Cubic Ca6Mg2N from first principles

Ca6Mg2N was derived from Ca6Mg2O (Fm-3m) by replacing O by N.

Structure relaxed by r2SCAN in the program VASP. Relaxed separately: PBEsol (VASP).

Computing times, on virtual CPUs of a shared Intel Xeon server
Method | k-points | One run
r2SCAN (VASP) | 6×6×6 | 3.4 min on 2 CPUs
PBEsol (VASP) | 6×6×6 | 1.9 min on 1 CPU
r2SCAN+D4 (VASP) | 6×6×6 | 16 min on 1 CPU
HSE06 (VASP) | 6×6×6 | 16 min on 12 CPUs
One run is the wall time to compute the 9-atom cell from scratch, at fixed geometry with those k-points, plus any analysis of its bands, orbitals and charges, which differs between methods. HSE06 (VASP) takes its exact exchange from every second k-point along each axis.

The thermal expansion is from quasi-harmonic theory to first order, for the perfect crystal. Against 74 measured crystals, r2SCAN's mean coefficient was typically 10% off, and one time in ten 30% or more. PBEsol's was no worse, at 9% and 21%. The phonons were computed in supercells, with k-meshes of their own and a smearing of 0.3 eV. The learned potential's expansion is only a rough guide: typically 10% off PBEsol's, and at times a third or more. A metal's electrons add a small part, which the learned potential leaves out. The heat capacity is that of harmonic phonons and any free electrons at the static lattice, with the work of expansion. Against 65 measured crystals, the heat capacity in r2SCAN or PBEsol was typically 1.5% off, and one time in ten 5% or more.

The crystal is cubic (Fm-3m). Its primitive cell in JSON:
{"lattice_angstrom": [[0.0, 5.1685, 5.1685], [5.1685, 0.0, 5.1685], [5.1685, 5.1685, 0.0]], "species": ["N", "Mg", "Mg", "Ca", "Ca", "Ca", "Ca", "Ca", "Ca"], "fractional": [[0.0, 0.0, 0.0], [0.25, 0.25, 0.25], [0.75, 0.75, 0.75], [0.7641, 0.2359, 0.2359], [0.2359, 0.7641, 0.7641], [0.2359, 0.7641, 0.2359], [0.7641, 0.2359, 0.7641], [0.2359, 0.2359, 0.7641], [0.7641, 0.7641, 0.2359]]}

Property | Method and value
Formation energy (eV/atom) | r2SCAN gives −0.356, PBEsol gives −0.339
Volume per atom (Å³) | r2SCAN gives 30.68, PBEsol gives 29.57
Mean linear thermal expansion coefficient at 300 K (10⁻⁶/K) | r2SCAN gives 16.4, PBEsol gives 17.2
Heat capacity at constant pressure at 300 K (J/(K·mol of atoms)) | r2SCAN gives 24.4, PBEsol gives 24.5

It has no band gap in r2SCAN, and the states at the Fermi level are mainly Ca d. It has none in HSE06 either.

At 0 K, r2SCAN finds no imaginary vibration at the zone centre.